Crystal record: AgAu5In2 (I4/mmm)

This crystal was built from Ag3In (Pm-3m) by replacing 83.3% of the Ag by Au in an ordered pattern.

Method
r2SCAN: meta-GGA DFT, gave the structure
PBEsol: plane-wave DFT, relaxed for itself
SevenNet-0: machine-learned potential, relaxed for itself

Computing times, on virtual CPUs of a shared Intel Xeon server
Method | k-points | One run
r2SCAN | 9×9×9 | 2 min on 2 CPUs
PBEsol | 9×9×9 | 4.6 min on 1 CPU
SevenNet-0 | n/a | under 1 s on 1 CPU
One run is the wall time to compute the 8-atom cell from scratch, at fixed geometry with those k-points, plus any analysis of its bands, orbitals and charges, which differs between methods.

The density of states is a broadened average over interpolated bands, and can be 20% or more from the value at the Fermi level itself.

Structure
The crystal is tetragonal (I4/mmm). Its primitive cell in fractional coordinates:
a, b, c = 5.842, 5.842, 5.842 Å; α, β, γ = 63.38°, 95.97°, 63.38°
Au 0 0.5 0
Au 0.5 0.5 0.5
Au 0.5 0 0
Au 0 0 0.5
Au 0 0.5 0.5
Ag 0.5 0.5 0
In 0 0 0
In 0.5 0 0.5

Properties
Property | r2SCAN | PBEsol | SevenNet-0
Formation energy (eV/atom) | −0.127 | −0.122 | −0.130
Volume per atom (Å³) | 18.42 | 17.91 | 19.01
Bulk modulus (GPa) | n/a | 134 | n/a
Density of states within 0.4 eV of E_F (states/eV per atom) | 0.29 | 0.31 | n/a

It has no band gap in r2SCAN.

Stability
At 0 K, r2SCAN finds no imaginary vibration at the zone centre, though SevenNet-0 finds almost no stiffness against one strain.